Au2Te2Se (C2/m)

Au2Te2Se was derived from Ag2Te2Se (C2/m) by replacing Ag by Au.

PBEsol: plane-wave DFT (our DFT code), gave the structure
HSE06: hybrid DFT (our DFT code), relaxed for itself
PET-MAD-S 1.6: machine-learned potential, relaxed for itself

Computing times, on virtual CPUs of a shared AMD EPYC server
Method | k-points | One run
PBEsol (our DFT code) | 11×11×4 | 56 s on 1 CPU
r2SCAN (our DFT code) | 11×11×4 | 52 s on 1 CPU
SCAN+rVV10 (VASP) | 11×11×4 | not given
HSE06 (our DFT code) | 9×9×3 | 60 s on 4 CPUs
PET-MAD-S 1.6 | n/a | under 1 s on 1 CPU
One run is the wall time to compute the 5-atom cell from scratch, at fixed geometry with those k-points, plus any analysis of its bands, orbitals and charges, which differs between methods.

The cell's proportions changed by 33% as it relaxed. A machine-learned potential finds that this structure, once disturbed, distorts and gains at least 41 meV per atom. The relaxed crystal lies within 0.1 Å of the higher symmetry R-3m. In a test of crystals so near a higher symmetry, about one in twenty had stopped over 1 meV per atom short of its minimum. HSE06 tends to make a metal's bands too wide and its moments too large, so a GGA is often nearer to measurement. The density of states is a broadened average over interpolated bands, and can be 20% or more from the value at the Fermi level itself.

Formation energy (eV/atom): PBEsol gives −0.026, HSE06 gives 0.066, PET-MAD-S 1.6 gives 0.010
Volume per atom (Å³): PBEsol gives 23.01, HSE06 gives 23.47, PET-MAD-S 1.6 gives 23.89
Bulk modulus (GPa): PBEsol gives 90, HSE06 gives 86, PET-MAD-S 1.6 gives 75
Density of states at E_F (states/eV per atom): PBEsol gives 0.48, HSE06 gives 0.41
Shear modulus (GPa): PBEsol gives 28, HSE06 gives 25, PET-MAD-S 1.6 gives 27
Debye temperature from elasticity (K): PBEsol gives 191, HSE06 gives 183, PET-MAD-S 1.6 gives 191

It has no band gap in PBEsol. It has none in HSE06 either. TM in the program VASP has no result, as its relaxation didn't settle in 14 steps.

At 0 K, PBEsol finds no imaginary vibration at the zone centre, though r2SCAN in our DFT code finds it unstable, with imaginary vibration at the zone centre (down to 31i cm⁻¹).

The crystal is monoclinic (C2/m). Its primitive cell in fractional coordinates:
a, b, c = 4.05, 4.05, 9.379 Å; α, β, γ = 115.82°, 115.82°, 59.9°
Se 0 0 0
Au 0.2097 0.2097 0.8131
Au 0.7903 0.7903 0.1869
Te 0.5778 0.5778 0.369
Te 0.4222 0.4222 0.631